Relaxed structures: ZnGeAs2

The amount of Ag in strained ZnGeAs2 was varied, by putting it in place of one Zn atom in cells of 32 and 16 atoms. In each cell the atoms and the lattice normal to the strained plane relaxed.

Ag substituting for Zn in ZnGeAs2 (I-42d), under +3% of biaxial strain in the (001) plane, 12.5% Ag, relaxed in PBEsol (VASP):
{"group": "I-4", "cell": {"a": 8.244, "c": 21.817}, "sites": [["Ag", "2a", 0, 0, 0], ["As", "8g", 0, 0.7521, 0.6885], ["As", "8g", 0.0011, 0.7496, 0.1868], ["As", "8g", 0.0013, 0.7457, 0.9359], ["As", "8g", 0.0017, 0.2506, 0.438], ["Ge", "4e", 0, 0, 0.2486], ["Ge", "4f", 0, 0.5, 0.5009], ["Ge", "8g", 0.2483, 0.7494, 0.625], ["Zn", "2b", 0, 0, 0.5], ["Zn", "2c", 0, 0.5, 0.25], ["Zn", "2d", 0, 0.5, 0.75], ["Zn", "8g", 0.2471, 0.7509, 0.3746]]}

Ag substituting for Zn in ZnGeAs2 (I-42d), under +3% of biaxial strain in the (001) plane, 25% Ag, relaxed in PBEsol (VASP):
16
Lattice="-2.9147 -2.9147 -5.4597 -2.9147 -2.9147 5.4597 -5.8295 5.8295 0" pbc="T T T"
Ge -5.829 0 -5.443
As -4.378 -1.416 -4.078
As -7.281 1.416 -4.078
Ge -5.812 -2.896 -2.736
Ge -5.847 2.896 -2.736
As -4.354 -4.347 -1.386
As -7.288 -1.467 -1.351
As -4.371 1.467 -1.351
As -7.305 4.347 -1.386
Ge -2.915 -2.915 -0.03
Zn -5.829 0 0.003
Ag 0 0 0
As -4.349 -1.45 1.362
As -7.31 1.45 1.362
Zn -5.817 -2.889 2.735
Zn -5.842 2.889 2.735
